Relaxed structures: GaAl2N3

One point defect at a time was put into GaAl2N3: N vacancy (next to 1 Al and 3 Ga); Al vacancy (site 2 of 2). The perfect cell has 48 atoms. Its lattice was held, and the atoms relaxed.

A neutral N vacancy (next to 1 Al and 3 Ga) in GaAl2N3 (P63mc), 48-atom cell, spin-polarized, relaxed in PBE (Quantum ESPRESSO):
{"group": "P3m1", "cell": {"a": 6.318, "c": 15.318}, "sites": [["Al", "1a", 0, 0, 0.3351], ["Al", "1a", 0, 0, 0.9977], ["Al", "1c", "2/3", "1/3", 0.4977], ["Al", "1c", "2/3", "1/3", 0.8352], ["Al", "3d", 0.0002, 0.5001, 0.3339], ["Al", "3d", 0.1666, 0.3333, 0.835], ["Al", "3d", 0.1668, 0.3336, 0.4979], ["Al", "3d", 0.5008, 0.0017, 0.9999], ["Ga", "1a", 0, 0, 0.6669], ["Ga", "1c", "2/3", "1/3", 0.1677], ["Ga", "3d", 0, 0.5, 0.667], ["Ga", "3d", 0.1589, 0.3177, 0.1652], ["N", "1a", 0, 0, 0.4601], ["N", "1a", 0, 0, 0.7973], ["N", "1c", "2/3", "1/3", 0.297], ["N", "1c", "2/3", "1/3", 0.6231], ["N", "1c", "2/3", "1/3", 0.9597], ["N", "3d", 0, 0.5, 0.4594], ["N", "3d", 0.0002, 0.5001, 0.7973], ["N", "3d", 0.1661, 0.3323, 0.2967], ["N", "3d", 0.1664, 0.3328, 0.9608], ["N", "3d", 0.1667, 0.3334, 0.6232], ["N", "3d", 0.5, 0, 0.1236]]}

A neutral Al vacancy (site 2 of 2) in GaAl2N3 (P63mc), 48-atom cell, spin-polarized, relaxed in PBE (Quantum ESPRESSO):
{"group": "P3m1", "cell": {"a": 6.318, "c": 15.318}, "sites": [["Al", "1a", 0, 0, 0.8331], ["Al", "1b", "1/3", "2/3", 0.3337], ["Al", "1b", "1/3", "2/3", 0.9976], ["Al", "3d", 0.0053, 0.5026, 0.5004], ["Al", "3d", 0.3324, 0.1662, 0.9978], ["Al", "3d", 0.3354, 0.1677, 0.3338], ["Al", "3d", 0.5001, 0.0001, 0.8354], ["Ga", "1a", 0, 0, 0.1678], ["Ga", "1b", "1/3", "2/3", 0.6693], ["Ga", "3d", 0.0007, 0.5003, 0.1661], ["Ga", "3d", 0.3365, 0.1682, 0.6667], ["N", "1a", 0, 0, 0.2979], ["N", "1a", 0, 0, 0.6398], ["N", "1a", 0, 0, 0.9586], ["N", "1b", "1/3", "2/3", 0.1214], ["N", "1b", "1/3", "2/3", 0.4596], ["N", "1b", "1/3", "2/3", 0.7982], ["N", "3d", 0.0017, 0.5009, 0.2943], ["N", "3d", 0.002, 0.501, 0.6245], ["N", "3d", 0.3324, 0.1662, 0.1223], ["N", "3d", 0.3353, 0.1677, 0.798], ["N", "3d", 0.3727, 0.1864, 0.4559], ["N", "3d", 0.5001, 0.0003, 0.9598]]}
